Computed properties of Pd2Te2SeS (P3m1)

Pd2Te2SeS was modelled from Pd2Te2SeS (P3m1; itself made from PdTeSe by substitution) by rearranging the Se and Te atoms into a pattern of space group P3m1.

GPAW relaxed the cell in PBE+D3(BJ), with GPAW's PBE PAW data sets, plane waves to 500 eV, Gaussian smearing of 0.1 eV, D3(BJ) dispersion. A copy was also relaxed with LDA (our DFT code).

Computing times, on virtual CPUs of a shared Intel Xeon (Granite Rapids) server
Method | k-points | One run
PBE+D3(BJ) (GPAW) | 9×9×2 | not given
LDA (our DFT code) | 9×9×2 | 59 s on 1 CPU
r2SCAN (our DFT code) | 9×9×2 | 2.5 min on 1 CPU
One run is the wall time to compute the 12-atom cell from scratch, at fixed geometry with those k-points, plus any analysis of its bands, orbitals and charges, which differs between methods.

The density of states is a broadened average over interpolated bands, and can be 20% or more from the value at the Fermi level itself. The formation energy's elemental references include the S8 molecule. In PBE+D3(BJ) another ordering, of space group P3m1, lies 11 meV/atom lower.

Trigonal, P3m1 (No. 156), with a = 3.858 Å, c = 19.100 Å
S 1a (0, 0, 0.0656), 1a (0, 0, 0.5645)
Se 1a (0, 0, 0.3161), 1b (1/3, 2/3, 0.9409)
Te 1a (0, 0, 0.8272), 1b (1/3, 2/3, 0.1728), 1b (1/3, 2/3, 0.6736), 1b (1/3, 2/3, 0.4301)
Pd 1c (2/3, 1/3, 0.0062), 1c (2/3, 1/3, 0.5047), 1c (2/3, 1/3, 0.2484), 1c (2/3, 1/3, 0.7500)

Property | PBE+D3(BJ) | LDA
Formation energy (eV/atom) | −0.324 | −0.367
Volume per atom (Å³) | 20.52 | 20.10
Density of states within 0.4 eV of E_F (states/eV per atom) | 0.46 | 0.44

It has no band gap in PBE+D3(BJ), and the states at the Fermi level are mainly Pd d and Te p.